Crystal record: NbNiSn (F-43m)

The starting structure is a calculated one from the Open Quantum Materials Database.

Method
Our DFT code relaxed the cell in r2SCAN, with our DFT code's soft PAW datasets, plane waves to 500 eV, Gaussian smearing of 0.1 eV. A copy was also relaxed with PBEsol (our DFT code).

Computing times, on virtual CPUs of a shared AMD EPYC server
Method | k-points | One run
r2SCAN (our DFT code) | 10×10×10 | 23 s on 1 CPU
PBEsol (our DFT code) | 10×10×10 | 20 s on 1 CPU
TPSS (VASP) | 10×10×10 | not given
TM (VASP) | 10×10×10 | not given
HSE06 (our DFT code) | 10×10×10 | 36 s on 4 CPUs
RPA@r2SCAN (VASP) | n/a | not given
One run is the wall time to compute the 3-atom cell from scratch, at fixed geometry with those k-points, plus any analysis of its bands, orbitals and charges, which differs between methods. The RPA's time for a cell covers about twenty starts of its program, on the primitive cell and several k-meshes, which count as one run.

The properties listed below are for a state with no moment on Ni. The plasma energy is the unscreened one, from the bands' slopes on the Fermi surface, which was sampled on a fine grid of its own, and not on the k-mesh. It is not the plasmon's energy, which is shifted by transitions between bands. Among metals that have been measured, Drude fits to optical data mostly come within 10% of such values for simple and noble metals. They are up to about 40% lower for transition metals and their compounds, and lower still for strongly correlated ones. The resistivity is only the part that phonons cause in a perfect, ordered crystal, by the Boltzmann equation with harmonic phonons and no thermal expansion. In tests, half of 74 compounds measured 1.1 to 2 times r2SCAN's value, or 1.2 to 2.1 times PBEsol's, in part from their defects. A quarter measured more, carbides often several times as much, and a few about a third less than was computed. With a mean free path under about 3 nm a real metal's resistivity begins to saturate. That is left out, and may be why PBEsol puts titanium's and vanadium's about 25% high. Vanadium's is 60% high in r2SCAN, which makes its coupling too strong.

Structure
Cubic, F-43m (No. 216), with a = 5.974 Å
Ni 4c (1/4, 1/4, 1/4)
Nb 4a (0, 0, 0)
Sn 4b (0, 0, 1/2)

Properties
Property | r2SCAN | PBEsol
Formation energy (eV/atom) | −0.193 | −0.206
Volume per atom (Å³) | 17.76 | 17.43
Resistivity from phonons at 300 K (mean over directions), in μΩ cm | 76.7 | 68.1
Drude plasma energy (mean over directions), in eV | 3.50 | 3.58

It has no band gap in r2SCAN, and the states at the Fermi level are mainly Nb d and Ni d. It has none in HSE06 either.

Stability
At 0 K, r2SCAN finds no imaginary vibration in a supercell of 192 atoms. The RPA's numerical error is about 5 meV per atom in a crystal with a clear gap and 15 in one without, or at times three times that, so it doesn't resolve smaller differences. Its formation energies count from magnetic elements whose own energies can be 0.1 to 0.2 eV per atom off. In RPA@r2SCAN (VASP), at the r2SCAN geometry, this crystal's formation energy from the elements is −0.215 eV/atom.